Relaxed structures: Al

One point defect at a time was put into pure Al: Al vacancy; Al interstitial. The perfect cell has 72 atoms. Its lattice was held, and the atoms relaxed.

A neutral Al vacancy in Al (P63/mmc), 72-atom cell, relaxed in PBEsol (VASP):
{"group": "R3m", "cell": {"a": 17.043, "c": 14.012}, "sites": [["Al", "3a", 0, 0, 0.0282], ["Al", "3a", 0, 0, 0.3608], ["Al", "9b", 0.0001, 0.5001, 0.6941], ["Al", "9b", 0.0004, 0.5002, 0.3611], ["Al", "9b", 0.0014, 0.5007, 0.0282], ["Al", "9b", 0.1096, 0.0548, 0.5303], ["Al", "9b", 0.1099, 0.0549, 0.8585], ["Al", "9b", 0.1104, 0.2208, 0.5292], ["Al", "9b", 0.1106, 0.2211, 0.86], ["Al", "9b", 0.1107, 0.2214, 0.1944], ["Al", "9b", 0.1112, 0.0556, 0.1943], ["Al", "18c", 0, 0.3327, 0.6944], ["Al", "18c", 0.111, 0.3885, 0.1942], ["Al", "18c", 0.1114, 0.3891, 0.8612], ["Al", "18c", 0.1116, 0.3886, 0.5277], ["Al", "18c", 0.1651, 0.0009, 0.6943], ["Al", "18c", 0.1665, 0.0003, 0.3622], ["Al", "18c", 0.1665, 0.0001, 0.0268]]}

A neutral Al interstitial in Al (P63/mmc), 72-atom cell, relaxed in PBEsol (VASP):
{"group": "C2/m", "cell": {"a": 13.567, "b": 17.043, "c": 10.892, "beta": 111.1}, "sites": [["Al", "2d", 0, 0.5, 0.5], ["Al", "4i", 0.052, 0, 0.6381], ["Al", "4i", 0.0771, 0.5, 0.7387], ["Al", "4i", 0.1049, 0, 0.0233], ["Al", "4i", 0.1199, 0.5, 0.0161], ["Al", "4i", 0.2255, 0, 0.305], ["Al", "4i", 0.2297, 0.5, 0.3], ["Al", "8j", 0.0294, 0.2522, 0.1973], ["Al", "8j", 0.0317, 0.084, 0.1981], ["Al", "8j", 0.0436, 0.4133, 0.1807], ["Al", "8j", 0.0526, 0.1707, 0.6374], ["Al", "8j", 0.0559, 0.345, 0.6412], ["Al", "8j", 0.1041, 0.1709, 0.0239], ["Al", "8j", 0.1153, 0.3315, 0.0231], ["Al", "8j", 0.1355, 0.084, 0.474], ["Al", "8j", 0.137, 0.2533, 0.4722], ["Al", "8j", 0.15, 0.4155, 0.4628], ["Al", "8j", 0.1859, 0.0842, 0.8563], ["Al", "8j", 0.1924, 0.249, 0.8587], ["Al", "8j", 0.2171, 0.4063, 0.8778], ["Al", "8j", 0.2217, 0.1672, 0.3092], ["Al", "8j", 0.2288, 0.3308, 0.3048]]}
